CaFeIn4 (Cmcm)

The starting structure is that of CaPdIn4 (Cmcm), with Pd replaced by Fe.

Method
VASP relaxed the atoms and the lattice in PBE, with PBE PAW potentials (Ca_pv, Fe_pv, In_d), a 520 eV cutoff, Gaussian smearing of 0.1 eV and 6×6×4 k-points along the computed cell's own vectors. The spins are collinear and spin–orbit coupling is left out, so no moment has an orbital part. An atom's moment is the part within a sphere round it, so the atoms' moments needn't add up to the cell's. In a test, such moments on V to Ni lay typically 0.2 to 0.4 μB from measured ordered moments. In a test, a search of spin orders like the one below ended with antiparallel spins for three in four known antiferromagnets, and with parallel ones for seven in eight ferromagnets.

Computing times, on virtual CPUs of a shared Intel Xeon server
Method | k-points | Work | Runs | Total CPU time
PBE (VASP) | 6×6×4 | 1 cell of 12 atoms, relaxed | 9 | 14 h
A total includes any relaxation, mostly from another method's geometry, and further runs for band edges, spin states, other properties or references, whose cells and meshes can differ.

The PBE formation energy is against the pure elements, each relaxed by the same method, and has no fitted corrections. In a test on known compounds, such values lay typically 0.05 eV per atom from measured enthalpies, and over 0.18 in one case of ten. It doesn't show whether the crystal is stable against other compounds.

Results
Net spin moment of the 12-atom cell: PBE gives 0.00 μB
Formation energy: PBE gives −0.108 eV/atom
Volume: PBE gives 23.87 Å³ per atom

In PBE the state given has antiparallel spins that cancel, and no gap or one of under 0.1 eV. Its spins started with sizes of 3 μB on Fe. The crystal was first relaxed from a start with parallel spins, and two other patterns of signs were then tried at that geometry. The lower lay 49 meV per atom of Fe below the first state, so it was relaxed in its turn and is the one given. The first had parallel spins, with a net moment of 4.34 μB for this cell. An order that wasn't tried may lie lower. The relaxation kept the symmetry of the atoms and their starting spins. Any distortions of under 0.02 Å were then averaged out.

Structure
The crystal is orthorhombic (Cmcm). Its 12-atom cell in POSCAR format:
CaFeIn4
1.0
2.2182 -8.5773 0
2.2182 8.5773 0
0 0 7.5281
Ca Fe In
2 2 8
Direct
0.1247 0.8753 0.75
0.8753 0.1247 0.25
0.7732 0.2268 0.75
0.2268 0.7732 0.25
0.314 0.686 0.953
0.686 0.314 0.047
0.686 0.314 0.453
0.314 0.686 0.547
0.9278 0.0722 0.75
0.0722 0.9278 0.25
0.5 0.5 0
0.5 0.5 0.5

Spin moments in μB, in the same order of atoms:
PBE: 0.00 0.00 2.25 −2.25 −0.01 0.01 0.01 −0.01 −0.02 0.02 0.00 0.00